Relaxed structures: As2Se3

A uniaxial stress strained As2Se3 along [100]. Positive strain is tensile. The atoms and the rest of the lattice relaxed, so that the only stress is the imposed one.

As2Se3 (C2/m), -3% uniaxial strain along [100], relaxed in r2SCAN+D3(BJ):
{"group": "C2/m", "cell": {"a": 13.223, "b": 3.739, "c": 9.531, "beta": 95.3}, "sites": [["As", "4i", 0.1133, 0, 0.4323], ["As", "4i", 0.2043, 0.5, 0.1385], ["Se", "4i", 0.0298, 0.5, 0.287], ["Se", "4i", 0.1273, 0, 0.9691], ["Se", "4i", 0.2239, 0.5, 0.6634]]}

As2Se3 (C2/m), -3% uniaxial strain along [100], relaxed in rVV10:
{"group": "C2/m", "cell": {"a": 13.182, "b": 3.852, "c": 9.755, "beta": 97.13}, "sites": [["As", "4i", 0.1119, 0, 0.4322], ["As", "4i", 0.2024, 0.5, 0.1375], ["Se", "4i", 0.0257, 0.5, 0.2821], ["Se", "4i", 0.1237, 0, 0.9667], ["Se", "4i", 0.2208, 0.5, 0.6599]]}

As2Se3 (C2/m), -3% uniaxial strain along [100], relaxed in HSE06+D3(BJ):
{"group": "C2/m", "cell": {"a": 12.776, "b": 3.697, "c": 9.271, "beta": 96.06}, "sites": [["As", "4i", 0.1096, 0, 0.4373], ["As", "4i", 0.2023, 0.5, 0.1394], ["Se", "4i", 0.0247, 0.5, 0.2852], ["Se", "4i", 0.124, 0, 0.966], ["Se", "4i", 0.2223, 0.5, 0.6589]]}

As2Se3 (C2/m), -1.5% uniaxial strain along [100], relaxed in r2SCAN+D3(BJ):
{"group": "C2/m", "cell": {"a": 13.429, "b": 3.736, "c": 9.502, "beta": 95.14}, "sites": [["As", "4i", 0.1147, 0, 0.4329], ["As", "4i", 0.2044, 0.5, 0.1382], ["Se", "4i", 0.0318, 0.5, 0.288], ["Se", "4i", 0.129, 0, 0.9676], ["Se", "4i", 0.225, 0.5, 0.664]]}

As2Se3 (C2/m), -1.5% uniaxial strain along [100], relaxed in rVV10:
{"group": "C2/m", "cell": {"a": 13.385, "b": 3.846, "c": 9.713, "beta": 96.82}, "sites": [["As", "4i", 0.1132, 0, 0.4331], ["As", "4i", 0.2024, 0.5, 0.1371], ["Se", "4i", 0.0276, 0.5, 0.2836], ["Se", "4i", 0.1252, 0, 0.9651], ["Se", "4i", 0.2222, 0.5, 0.6609]]}

As2Se3 (C2/m), -1.5% uniaxial strain along [100], relaxed in HSE06+D3(BJ):
{"group": "C2/m", "cell": {"a": 12.975, "b": 3.691, "c": 9.245, "beta": 95.72}, "sites": [["As", "4i", 0.1106, 0, 0.4377], ["As", "4i", 0.2024, 0.5, 0.139], ["Se", "4i", 0.0265, 0.5, 0.2862], ["Se", "4i", 0.1255, 0, 0.9647], ["Se", "4i", 0.2238, 0.5, 0.6599]]}

As2Se3 (C2/m), +1.5% uniaxial strain along [100], relaxed in r2SCAN+D3(BJ):
{"group": "C2/m", "cell": {"a": 13.839, "b": 3.73, "c": 9.452, "beta": 94.98}, "sites": [["As", "4i", 0.1168, 0, 0.434], ["As", "4i", 0.2047, 0.5, 0.1375], ["Se", "4i", 0.0355, 0.5, 0.2895], ["Se", "4i", 0.1324, 0, 0.9641], ["Se", "4i", 0.2277, 0.5, 0.6647]]}

As2Se3 (C2/m), +1.5% uniaxial strain along [100], relaxed in rVV10:
{"group": "C2/m", "cell": {"a": 13.793, "b": 3.838, "c": 9.632, "beta": 96.55}, "sites": [["As", "4i", 0.1157, 0, 0.4348], ["As", "4i", 0.2024, 0.5, 0.1362], ["Se", "4i", 0.0314, 0.5, 0.2857], ["Se", "4i", 0.1284, 0, 0.9613], ["Se", "4i", 0.2249, 0.5, 0.6621]]}

As2Se3 (C2/m), +1.5% uniaxial strain along [100], relaxed in HSE06+D3(BJ):
{"group": "C2/m", "cell": {"a": 13.371, "b": 3.684, "c": 9.195, "beta": 95.44}, "sites": [["As", "4i", 0.1127, 0, 0.4386], ["As", "4i", 0.2027, 0.5, 0.1382], ["Se", "4i", 0.0301, 0.5, 0.2877], ["Se", "4i", 0.1288, 0, 0.9612], ["Se", "4i", 0.2267, 0.5, 0.661]]}

As2Se3 (C2/m), +3% uniaxial strain along [100], relaxed in r2SCAN+D3(BJ):
{"group": "C2/m", "cell": {"a": 14.043, "b": 3.725, "c": 9.431, "beta": 95.01}, "sites": [["As", "4i", 0.1177, 0, 0.4343], ["As", "4i", 0.2047, 0.5, 0.137], ["Se", "4i", 0.0372, 0.5, 0.2898], ["Se", "4i", 0.1342, 0, 0.9617], ["Se", "4i", 0.2292, 0.5, 0.6651]]}

As2Se3 (C2/m), +3% uniaxial strain along [100], relaxed in rVV10:
{"group": "C2/m", "cell": {"a": 13.996, "b": 3.836, "c": 9.592, "beta": 96.63}, "sites": [["As", "4i", 0.1172, 0, 0.4357], ["As", "4i", 0.2022, 0.5, 0.1356], ["Se", "4i", 0.0336, 0.5, 0.2863], ["Se", "4i", 0.1301, 0, 0.9589], ["Se", "4i", 0.2259, 0.5, 0.6623]]}

As2Se3 (C2/m), +3% uniaxial strain along [100], relaxed in HSE06+D3(BJ):
{"group": "C2/m", "cell": {"a": 13.568, "b": 3.682, "c": 9.173, "beta": 95.37}, "sites": [["As", "4i", 0.1137, 0, 0.4392], ["As", "4i", 0.2027, 0.5, 0.1378], ["Se", "4i", 0.0319, 0.5, 0.2884], ["Se", "4i", 0.1306, 0, 0.9592], ["Se", "4i", 0.2283, 0.5, 0.6614]]}

As2Se3 (C2/m), +3% uniaxial strain along [100], other dimensions held, relaxed in r2SCAN+D3(BJ):
{"group": "C2/m", "cell": {"a": 14.044, "b": 3.731, "c": 9.487, "beta": 95.14}, "sites": [["As", "4i", 0.1168, 0, 0.4315], ["As", "4i", 0.2051, 0.5, 0.1367], ["Se", "4i", 0.0363, 0.5, 0.2884], ["Se", "4i", 0.1345, 0, 0.9615], ["Se", "4i", 0.23, 0.5, 0.6661]]}

As2Se3 (C2/m), +3% uniaxial strain along [100], other dimensions held, relaxed in rVV10:
{"group": "C2/m", "cell": {"a": 13.998, "b": 3.842, "c": 9.672, "beta": 96.86}, "sites": [["As", "4i", 0.1169, 0, 0.4328], ["As", "4i", 0.2031, 0.5, 0.1356], ["Se", "4i", 0.0332, 0.5, 0.285], ["Se", "4i", 0.1305, 0, 0.9595], ["Se", "4i", 0.2261, 0.5, 0.6629]]}

As2Se3 (C2/m), +3% uniaxial strain along [100], other dimensions held, relaxed in HSE06+D3(BJ):
{"group": "C2/m", "cell": {"a": 13.569, "b": 3.688, "c": 9.225, "beta": 95.68}, "sites": [["As", "4i", 0.1137, 0, 0.4373], ["As", "4i", 0.2033, 0.5, 0.1377], ["Se", "4i", 0.0317, 0.5, 0.2875], ["Se", "4i", 0.1309, 0, 0.9593], ["Se", "4i", 0.2282, 0.5, 0.6616]]}
